Relaxed structures: C4H12Br4FeP

Biaxial strain was applied to C4H12Br4FeP in the (001) plane. Positive strain is tensile. Indices refer to the conventional cell of the ordered crystal (F-43m). The atoms and the rest of the lattice relaxed, so that the only stress is the imposed one.

C4H12Br4FeP (F-43m), spin-polarized, relaxed in r2SCAN+D3(BJ) (our DFT code):
{"group": "F-43m", "cell": {"a": 10.998}, "sites": [["Br", "16e", 0.1269, 0.1269, 0.8731], ["C", "16e", 0.1563, 0.1563, 0.3437], ["Fe", "4d", 0.25, 0.25, 0.75], ["H", "48h", 0.0993, 0.0993, 0.286], ["P", "4c", 0.25, 0.25, 0.25]]}

C4H12Br4FeP (F-43m), spin-polarized, relaxed in rVV10 (our DFT code):
{"group": "F-43m", "cell": {"a": 10.926}, "sites": [["Br", "16e", 0.1248, 0.1248, 0.1248], ["C", "16e", 0.1546, 0.1546, 0.6546], ["Fe", "4c", 0.25, 0.25, 0.25], ["H", "48h", 0.097, 0.097, 0.7132], ["P", "4d", 0.25, 0.25, 0.75]]}

C4H12Br4FeP (F-43m), -1% biaxial strain in the (001) plane, spin-polarized, relaxed in r2SCAN+D3(BJ) (our DFT code):
{"group": "I-4m2", "cell": {"a": 7.699, "c": 11.066}, "sites": [["Br", "8i", 0, 0.2526, 0.1266], ["C", "8i", 0, 0.3111, 0.6565], ["Fe", "2c", 0, 0.5, 0.25], ["H", "8i", 0, 0.1956, 0.7133], ["H", "16j", 0.1158, 0.3123, 0.5998], ["P", "2d", 0, 0.5, 0.75]]}

C4H12Br4FeP (F-43m), -1% biaxial strain in the (001) plane, spin-polarized, relaxed in rVV10 (our DFT code):
{"group": "I-4m2", "cell": {"a": 7.649, "c": 11.01}, "sites": [["Br", "8i", 0, 0.2487, 0.1244], ["C", "8i", 0, 0.3079, 0.6549], ["Fe", "2c", 0, 0.5, 0.25], ["H", "8i", 0, 0.1909, 0.7126], ["H", "16j", 0.1175, 0.3092, 0.5977], ["P", "2d", 0, 0.5, 0.75]]}

C4H12Br4FeP (F-43m), -1% biaxial strain in the (001) plane, spin-polarized, relaxed in HSE06+D3 (VASP):
{"group": "I-4m2", "cell": {"a": 7.799, "c": 11.207}, "sites": [["Br", "8i", 0, 0.2559, 0.1282], ["C", "8i", 0, 0.3138, 0.6579], ["Fe", "2c", 0, 0.5, 0.25], ["H", "8i", 0, 0.1997, 0.7141], ["H", "16j", 0.1144, 0.3147, 0.6019], ["P", "2d", 0, 0.5, 0.75]]}

C4H12Br4FeP (F-43m), +1% biaxial strain in the (001) plane, spin-polarized, relaxed in r2SCAN+D3(BJ) (our DFT code):
{"group": "I-4m2", "cell": {"a": 7.854, "c": 10.934}, "sites": [["Br", "8i", 0, 0.2551, 0.1271], ["C", "8i", 0, 0.314, 0.6561], ["Fe", "2c", 0, 0.5, 0.25], ["H", "8i", 0, 0.2015, 0.7145], ["H", "16j", 0.1135, 0.3143, 0.5988], ["P", "2d", 0, 0.5, 0.75]]}

C4H12Br4FeP (F-43m), +1% biaxial strain in the (001) plane, spin-polarized, relaxed in rVV10 (our DFT code):
{"group": "I-4m2", "cell": {"a": 7.803, "c": 10.847}, "sites": [["Br", "8i", 0, 0.2505, 0.1251], ["C", "8i", 0, 0.3107, 0.6544], ["Fe", "2c", 0, 0.5, 0.25], ["H", "8i", 0, 0.1969, 0.7138], ["H", "16j", 0.1151, 0.3112, 0.5963], ["P", "2d", 0, 0.5, 0.75]]}

C4H12Br4FeP (F-43m), +1% biaxial strain in the (001) plane, spin-polarized, relaxed in HSE06+D3 (VASP):
{"group": "I-4m2", "cell": {"a": 7.957, "c": 11.079}, "sites": [["Br", "8i", 0, 0.2585, 0.8712], ["C", "8i", 0, 0.3168, 0.3426], ["Fe", "2d", 0, 0.5, 0.75], ["H", "8i", 0, 0.2054, 0.2852], ["H", "16j", 0.1121, 0.3171, 0.3993], ["P", "2c", 0, 0.5, 0.25]]}

C4H12Br4FeP (F-43m), +2% biaxial strain in the (001) plane, spin-polarized, relaxed in r2SCAN+D3(BJ) (our DFT code):
{"group": "I-4m2", "cell": {"a": 7.932, "c": 10.87}, "sites": [["Br", "8i", 0, 0.2564, 0.1273], ["C", "8i", 0, 0.3155, 0.656], ["Fe", "2c", 0, 0.5, 0.25], ["H", "8i", 0, 0.2045, 0.7151], ["H", "16j", 0.1124, 0.3153, 0.5983], ["P", "2d", 0, 0.5, 0.75]]}

C4H12Br4FeP (F-43m), +2% biaxial strain in the (001) plane, spin-polarized, relaxed in rVV10 (our DFT code):
{"group": "I-4m2", "cell": {"a": 7.88, "c": 10.768}, "sites": [["Br", "8i", 0, 0.2517, 0.8747], ["C", "8i", 0, 0.3121, 0.3458], ["Fe", "2d", 0, 0.5, 0.75], ["H", "8i", 0, 0.1998, 0.2855], ["H", "16j", 0.114, 0.3121, 0.4044], ["P", "2c", 0, 0.5, 0.25]]}

C4H12Br4FeP (F-43m), +2% biaxial strain in the (001) plane, spin-polarized, relaxed in HSE06+D3 (VASP):
{"group": "I-4m2", "cell": {"a": 8.036, "c": 11.014}, "sites": [["Br", "8i", 0, 0.2597, 0.129], ["C", "8i", 0, 0.3183, 0.6571], ["Fe", "2c", 0, 0.5, 0.25], ["H", "8i", 0, 0.2084, 0.7152], ["H", "16j", 0.111, 0.3183, 0.6001], ["P", "2d", 0, 0.5, 0.75]]}

C4H12Br4FeP (F-43m), +2% biaxial strain in the (001) plane, other dimensions held, spin-polarized, relaxed in r2SCAN+D3(BJ) (our DFT code):
{"group": "I-4m2", "cell": {"a": 7.932, "c": 10.998}, "sites": [["Br", "8i", 0, 0.257, 0.1279], ["C", "8i", 0, 0.3158, 0.6567], ["Fe", "2c", 0, 0.5, 0.25], ["H", "8i", 0, 0.2044, 0.7148], ["H", "16j", 0.1124, 0.316, 0.5997], ["P", "2d", 0, 0.5, 0.75]]}

C4H12Br4FeP (F-43m), +2% biaxial strain in the (001) plane, other dimensions held, spin-polarized, relaxed in rVV10 (our DFT code):
{"group": "I-4m2", "cell": {"a": 7.88, "c": 10.926}, "sites": [["Br", "8i", 0, 0.2526, 0.8741], ["C", "8i", 0, 0.3125, 0.3449], ["Fe", "2d", 0, 0.5, 0.75], ["H", "8i", 0, 0.1998, 0.2859], ["H", "16j", 0.114, 0.3129, 0.4026], ["P", "2c", 0, 0.5, 0.25]]}

C4H12Br4FeP (F-43m), +2% biaxial strain in the (001) plane, other dimensions held, spin-polarized, relaxed in HSE06+D3 (VASP):
{"group": "I-4m2", "cell": {"a": 8.036, "c": 11.142}, "sites": [["Br", "8i", 0, 0.2604, 0.1295], ["C", "8i", 0, 0.3185, 0.658], ["Fe", "2c", 0, 0.5, 0.25], ["H", "8i", 0, 0.2083, 0.7152], ["H", "16j", 0.111, 0.3187, 0.6016], ["P", "2d", 0, 0.5, 0.75]]}
